Relaxed structures: La2Pd6Sn

Films of La2Pd6Sn were cut with (10-10) or (10-11) faces. Each has the bulk's composition, and bare surfaces. Indices refer to the conventional cell of the ordered crystal (P-3m1). The in-plane lattice was held at the bulk's, and all atoms relaxed.

La2Pd6Sn (P-3m1), relaxed in r2SCAN+SOC (our DFT code):
{"group": "P-3m1", "cell": {"a": 5.802, "c": 6.178}, "sites": [["La", "2d", "1/3", "2/3", 0.1952], ["Pd", "6i", 0.174, 0.348, 0.6784], ["Sn", "1a", 0, 0, 0]]}

La2Pd6Sn (P-3m1), relaxed in rev-vdW-DF2 (CP2K):
{"group": "P-3m1", "cell": {"a": 5.868, "c": 6.147}, "sites": [["La", "2d", "1/3", "2/3", 0.1916], ["Pd", "6i", 0.1762, 0.3524, 0.6756], ["Sn", "1a", 0, 0, 0]]}

The (10-10) surface of La2Pd6Sn (P-3m1), 9.9 Å film, relaxed in r2SCAN (our DFT code):
18
Lattice="5.8019 0 0 0 6.1795 0 0 0 21.42" pbc="T T F"
La 0 1.355 6.633
Pd 2.901 2.195 6.679
Pd 1.349 4.313 7.325
Pd 4.453 4.313 7.325
Sn 2.901 0.055 8.104
Pd 1.371 2.053 9.077
Pd 4.431 2.053 9.077
Pd 2.901 4.27 9.947
La 0 4.978 9.858
Pd 0 1.909 11.473
La 2.901 1.201 11.562
Pd 1.53 4.127 12.343
Pd 4.272 4.127 12.343
Sn 0 6.124 13.316
Pd 1.552 1.867 14.095
Pd 4.25 1.867 14.095
Pd 0 3.984 14.741
La 2.901 4.824 14.787

The (10-10) surface of La2Pd6Sn (P-3m1), 9.9 Å film, relaxed in PBEsol (our DFT code):
18
Lattice="5.7347 0 0 0 6.1359 0 0 0 21.42" pbc="T T F"
La 0 1.352 6.67
Pd 2.867 2.158 6.712
Pd 1.338 4.258 7.359
Pd 4.396 4.258 7.359
Sn 2.867 0.041 8.151
Pd 1.359 2.04 9.095
Pd 4.376 2.04 9.095
La 0 4.937 9.865
Pd 2.867 4.221 9.958
Pd 0 1.915 11.462
La 2.867 1.199 11.555
Pd 1.509 4.096 12.325
Pd 4.226 4.096 12.325
Sn 0 6.095 13.269
Pd 1.529 1.878 14.061
Pd 4.206 1.878 14.061
Pd 0 3.978 14.708
La 2.867 4.784 14.75

The (10-10) surface of La2Pd6Sn (P-3m1), 9.9 Å film, relaxed in r2SCAN+SOC (our DFT code):
18
Lattice="5.8018 0 0 0 6.178 0 0 0 21.42" pbc="T T F"
La 0 1.347 6.633
Pd 2.901 2.194 6.682
Pd 1.348 4.311 7.324
Pd 4.454 4.311 7.324
Sn 2.901 0.053 8.107
Pd 1.371 2.052 9.076
Pd 4.431 2.052 9.076
Pd 2.901 4.267 9.947
La 0 4.978 9.859
Pd 0 1.911 11.473
La 2.901 1.2 11.561
Pd 1.53 4.126 12.344
Pd 4.272 4.126 12.344
Sn 0 6.125 13.313
Pd 1.553 1.867 14.096
Pd 4.249 1.867 14.096
Pd 0 3.984 14.738
La 2.901 4.831 14.787

The (10-10) surface of La2Pd6Sn (P-3m1), 9.9 Å film, relaxed in rev-vdW-DF2 (CP2K):
18
Lattice="5.8687 0 0 0 6.1466 0 0 0 21.42" pbc="T T F"
La 0 1.237 6.57
Pd 2.934 2.156 6.624
Pd 1.335 4.262 7.237
Pd 4.534 4.262 7.237
Sn 2.934 0.005 8.122
Pd 1.375 2.049 9.033
Pd 4.494 2.049 9.033
La 0 4.95 9.854
Pd 2.934 4.195 10
Pd 0 1.951 11.42
La 2.934 1.197 11.566
Pd 1.559 4.098 12.387
Pd 4.309 4.098 12.387
Sn 0 6.141 13.298
Pd 1.599 1.885 14.183
Pd 4.269 1.885 14.183
Pd 0 3.991 14.796
La 2.934 4.91 14.85

The (10-11) surface of La2Pd6Sn (P-3m1), 7.7 Å film, relaxed in r2SCAN+SOC (our DFT code):
18
Lattice="5.8018 0 0 -2.9009 7.9632 0 0 0 20.5006" pbc="T T F"
La 0 7.4 6.923
Pd 2.901 7.193 7.427
Sn 2.901 2.876 7.752
Pd -1.393 5.002 8.051
Pd 1.393 5.002 8.051
Pd 1.447 0.976 8.89
Pd 4.355 0.976 8.89
Pd 0 6.648 9.897
La 0 3.255 10.193
La 2.901 6.201 10.307
Pd 2.901 2.808 10.604
Pd 1.447 0.516 11.61
Pd 4.355 0.516 11.61
Pd -1.508 4.454 12.45
Pd 1.508 4.454 12.45
Sn 0 6.58 12.749
Pd 0 2.263 13.074
La 2.901 2.056 13.578

The (10-11) surface of La2Pd6Sn (P-3m1), 7.7 Å film, relaxed in rev-vdW-DF2 (CP2K):
18
Lattice="5.8687 0 0 -2.9343 7.9751 0 0 0 20.5006" pbc="T T F"
La 0 7.286 6.918
Pd 2.934 7.13 7.409
Sn 2.934 2.787 7.55
Pd -1.411 4.929 8.1
Pd 1.411 4.929 8.1
Pd 1.47 0.917 8.881
Pd 4.399 0.917 8.881
Pd 0 6.63 9.96
La 0 3.22 10.189
La 2.934 6.25 10.312
Pd 2.934 2.84 10.54
Pd 1.47 0.578 11.62
Pd 4.399 0.578 11.62
Pd -1.523 4.541 12.401
Pd 1.523 4.541 12.401
Sn 0 6.683 12.951
Pd 0 2.34 13.092
La 2.934 2.184 13.583
